Trigonal Mn2Fe2Ni3 from first principles

The starting structure is that of Fe (Fm-3m), with 3/7 of the Fe replaced by Ni and 2/7 of the Fe replaced by Mn in one ordered arrangement.

How was it computed?
We optimised the atoms and lattice with plane-wave r2SCAN in our DFT code, keeping the symmetry. We then ran optPBE-vdW (VASP) on the result. For comparison we relaxed it with PBEsol (our DFT code) and the machine-learned potential MACE-MPA-0.

Computing times, on virtual CPUs of a shared AMD EPYC server
Method | k-points | One run
r2SCAN (our DFT code) | 18×18×18 | 2.1 min on 16 CPUs
PBEsol (our DFT code) | 18×18×18 | 88 s on 16 CPUs
optPBE-vdW (VASP) | 18×18×18 | not given
r2SCAN (our DFT code, second run) | 18×18×18 | 3.4 min on 6 CPUs
MACE-MPA-0 | n/a | under 1 s on 1 CPU
PBEsol+DMFT (w2dynamics) | 14×14×14 | not given
One run is the wall time to compute the 7-atom cell from scratch, at fixed geometry with those k-points, plus any analysis of its bands, orbitals and charges, which differs between methods. DMFT's k-points and times are for primitive cells, which can have fewer atoms, and one run covers its bands and all the iterations of its loop.

r2SCAN tends to overstate a metal's moments. The formation energy's elemental references include antiferromagnetic fcc Mn. optPBE-vdW is a nonlocal van der Waals functional whose exchange was fitted to molecular dimers. The density of states is a broadened average over interpolated bands, and can be 20% or more from the value at the Fermi level itself. Bulk Mn2Fe2Ni3 was computed with parallel spins. At its relaxed geometry under PBEsol, the lower of two antiparallel starts ends within 15 meV per magnetic atom, so the true order is left open. That test may not hold for r2SCAN, which finds much larger moments.

Where are the atoms?
{"space_group": "R3m (No. 160, hexagonal axes)", "abc_angstrom": [2.606, 2.606, 42.858], "angles": [90, 90, 120], "sites": [["Mn", "3a", 0, 0, 0.1445], ["Mn", "3a", 0, 0, 0.5725], ["Fe", "3a", 0, 0, 0.7116], ["Fe", "3a", 0, 0, 0.4277], ["Ni", "3a", 0, 0, 0.9992], ["Ni", "3a", 0, 0, 0.8587], ["Ni", "3a", 0, 0, 0.2859]]}

What does the calculation predict?
Property | r2SCAN | PBEsol | MACE-MPA-0 | optPBE-vdW
Formation energy (eV/atom) | 0.033 | 0.032 | 0.039 | n/a
Bulk modulus (GPa) | n/a | n/a | 142 | n/a
Density of states within 0.4 eV of E_F (states/eV per atom) | 0.76 | 1.47 | n/a | 1.45

What is known of its stability?
At 0 K, MACE-MPA-0 finds no imaginary vibration at the zone centre. In r2SCAN it is unstable against its elements.